Relaxed structures: In4AlPSb4

In In4AlPSb4, every P atom was replaced by N or As. Each began in the structure of In4AlPSb4, and the atoms and the lattice relaxed within its symmetry.

In4AlPSb4 (R3m), relaxed in r2SCAN (VASP):
{"group": "R3m", "cell": {"a": 4.492, "c": 54.986}, "sites": [["Al", "3a", 0, 0, 0.5956], ["In", "3a", 0, 0, 0.2062], ["In", "3a", 0, 0, 0.3992], ["In", "3a", 0, 0, 0.8026], ["In", "3a", 0, 0, 0.9957], ["P", "3a", 0, 0, 0.5527], ["Sb", "3a", 0, 0, 0.1546], ["Sb", "3a", 0, 0, 0.3479], ["Sb", "3a", 0, 0, 0.7513], ["Sb", "3a", 0, 0, 0.9442]]}

In4AlPSb4 (R3m), relaxed in PBEsol (VASP):
{"group": "R3m", "cell": {"a": 4.471, "c": 54.708}, "sites": [["Al", "3a", 0, 0, 0.5956], ["In", "3a", 0, 0, 0.2063], ["In", "3a", 0, 0, 0.3992], ["In", "3a", 0, 0, 0.8027], ["In", "3a", 0, 0, 0.9957], ["P", "3a", 0, 0, 0.5524], ["Sb", "3a", 0, 0, 0.1547], ["Sb", "3a", 0, 0, 0.3479], ["Sb", "3a", 0, 0, 0.7513], ["Sb", "3a", 0, 0, 0.9442]]}

In4AlNSb4 (R3m), unstable to distortion according to a learned potential, relaxed in r2SCAN (VASP):
{"group": "R3m", "cell": {"a": 4.388, "c": 53.654}, "sites": [["Al", "3a", 0, 0, 0.5887], ["In", "3a", 0, 0, 0.2122], ["In", "3a", 0, 0, 0.3988], ["In", "3a", 0, 0, 0.8055], ["In", "3a", 0, 0, 0.992], ["N", "3a", 0, 0, 0.5542], ["Sb", "3a", 0, 0, 0.1592], ["Sb", "3a", 0, 0, 0.3466], ["Sb", "3a", 0, 0, 0.753], ["Sb", "3a", 0, 0, 0.9399]]}

In4AlNSb4 (R3m), unstable to distortion according to a learned potential, relaxed in PBEsol (VASP):
{"group": "R3m", "cell": {"a": 4.355, "c": 53.594}, "sites": [["Al", "3a", 0, 0, 0.5884], ["In", "3a", 0, 0, 0.2125], ["In", "3a", 0, 0, 0.3987], ["In", "3a", 0, 0, 0.8055], ["In", "3a", 0, 0, 0.9918], ["N", "3a", 0, 0, 0.5538], ["Sb", "3a", 0, 0, 0.1595], ["Sb", "3a", 0, 0, 0.3467], ["Sb", "3a", 0, 0, 0.7532], ["Sb", "3a", 0, 0, 0.9399]]}

In4AlAsSb4 (R3m), relaxed in r2SCAN (VASP):
{"group": "R3m", "cell": {"a": 4.521, "c": 55.316}, "sites": [["Al", "3a", 0, 0, 0.403], ["As", "3a", 0, 0, 0.4474], ["In", "3a", 0, 0, 0.0035], ["In", "3a", 0, 0, 0.198], ["In", "3a", 0, 0, 0.6008], ["In", "3a", 0, 0, 0.7951], ["Sb", "3a", 0, 0, 0.0548], ["Sb", "3a", 0, 0, 0.2491], ["Sb", "3a", 0, 0, 0.6518], ["Sb", "3a", 0, 0, 0.8464]]}

In4AlAsSb4 (R3m), relaxed in PBEsol (VASP):
{"group": "R3m", "cell": {"a": 4.501, "c": 55.04}, "sites": [["Al", "3a", 0, 0, 0.4029], ["As", "3a", 0, 0, 0.4476], ["In", "3a", 0, 0, 0.0035], ["In", "3a", 0, 0, 0.198], ["In", "3a", 0, 0, 0.6008], ["In", "3a", 0, 0, 0.7951], ["Sb", "3a", 0, 0, 0.0548], ["Sb", "3a", 0, 0, 0.2491], ["Sb", "3a", 0, 0, 0.6518], ["Sb", "3a", 0, 0, 0.8464]]}
